Relaxed structures: CaRhO3

In CaRhO3, every O atom was replaced by S or Se. Each began in the structure of CaRhO3, and the atoms and the lattice relaxed within its symmetry.

CaRhS3 (Cmcm), relaxed in PBEsol (VASP):
{"group": "Cmcm", "cell": {"a": 3.59, "b": 10.922, "c": 8.939}, "sites": [["Ca", "4c", 0, 0.2261, 0.75], ["Rh", "4a", 0, 0, 0], ["S", "4c", 0, 0.0651, 0.25], ["S", "8f", 0, 0.3592, 0.0287]]}

CaRhSe3 (Cmcm), relaxed in PBEsol (VASP):
{"group": "Cmcm", "cell": {"a": 3.751, "b": 11.389, "c": 9.438}, "sites": [["Ca", "4c", 0, 0.2165, 0.75], ["Rh", "4a", 0, 0, 0], ["Se", "4c", 0, 0.0681, 0.25], ["Se", "8f", 0, 0.3572, 0.0248]]}
